Relaxed structures: Cd4SSe2Te

A uniaxial stress strained Cd4SSe2Te along [010]. Positive strain is tensile. Indices refer to the conventional cell of the ordered crystal (Cm). On the hexagonal axes of the simpler crystal in which S and Te aren't told apart, [010] is of the type <11-20>. The atoms and the rest of the lattice relaxed, so that the only stress is the imposed one.

Cd4SSe2Te (Cm), relaxed in PBE (GPAW):
{"group": "Cm", "cell": {"a": 14.573, "b": 4.401, "c": 7.612, "beta": 100.19}, "sites": [["Cd", "2a", 0.0019, 0, 0.0209], ["Cd", "2a", 0.2409, 0.5, 0.2483], ["Cd", "2a", 0.2616, 0, 0.7537], ["Cd", "2a", 0.4958, 0, 0.4762], ["S", "2a", 0.0612, 0.5, 0.185], ["Se", "2a", 0.3089, 0, 0.4289], ["Se", "2a", 0.3156, 0.5, 0.9477], ["Te", "2a", 0.0641, 0, 0.6892]]}

Cd4SSe2Te (Cm), -1% uniaxial strain along [010], relaxed in PBE (GPAW):
{"group": "Cm", "cell": {"a": 14.589, "b": 4.357, "c": 7.647, "beta": 99.84}, "sites": [["Cd", "2a", 0.0017, 0, 0.02], ["Cd", "2a", 0.2407, 0.5, 0.2478], ["Cd", "2a", 0.2613, 0, 0.753], ["Cd", "2a", 0.4956, 0, 0.4755], ["S", "2a", 0.0614, 0.5, 0.1857], ["Se", "2a", 0.3092, 0, 0.4298], ["Se", "2a", 0.3158, 0.5, 0.9484], ["Te", "2a", 0.0643, 0, 0.6898]]}

Cd4SSe2Te (Cm), -2% uniaxial strain along [010], relaxed in PBE (GPAW):
{"group": "Cm", "cell": {"a": 14.605, "b": 4.313, "c": 7.681, "beta": 99.51}, "sites": [["Cd", "2a", 0.0014, 0, 0.0191], ["Cd", "2a", 0.2405, 0.5, 0.2472], ["Cd", "2a", 0.261, 0, 0.7523], ["Cd", "2a", 0.4954, 0, 0.4748], ["S", "2a", 0.0617, 0.5, 0.1864], ["Se", "2a", 0.3095, 0, 0.4306], ["Se", "2a", 0.316, 0.5, 0.9491], ["Te", "2a", 0.0645, 0, 0.6905]]}

Cd4SSe2Te (Cm), -3% uniaxial strain along [010], relaxed in PBE (GPAW):
{"group": "Cm", "cell": {"a": 14.622, "b": 4.269, "c": 7.715, "beta": 99.18}, "sites": [["Cd", "2a", 0.0011, 0, 0.0182], ["Cd", "2a", 0.2404, 0.5, 0.2466], ["Cd", "2a", 0.2607, 0, 0.7515], ["Cd", "2a", 0.4952, 0, 0.4741], ["S", "2a", 0.062, 0.5, 0.1871], ["Se", "2a", 0.3099, 0, 0.4315], ["Se", "2a", 0.3161, 0.5, 0.9498], ["Te", "2a", 0.0647, 0, 0.6911]]}

Cd4SSe2Te (Cm), -3% uniaxial strain along [010], other dimensions held, relaxed in PBE (GPAW):
{"group": "Cm", "cell": {"a": 14.573, "b": 4.269, "c": 7.612, "beta": 100.19}, "sites": [["Cd", "2a", 0.0011, 0, 0.0181], ["Cd", "2a", 0.2399, 0.5, 0.2463], ["Cd", "2a", 0.2611, 0, 0.7516], ["Cd", "2a", 0.4949, 0, 0.4738], ["S", "2a", 0.0618, 0.5, 0.1869], ["Se", "2a", 0.3098, 0, 0.4312], ["Se", "2a", 0.3162, 0.5, 0.9505], ["Te", "2a", 0.0651, 0, 0.6916]]}
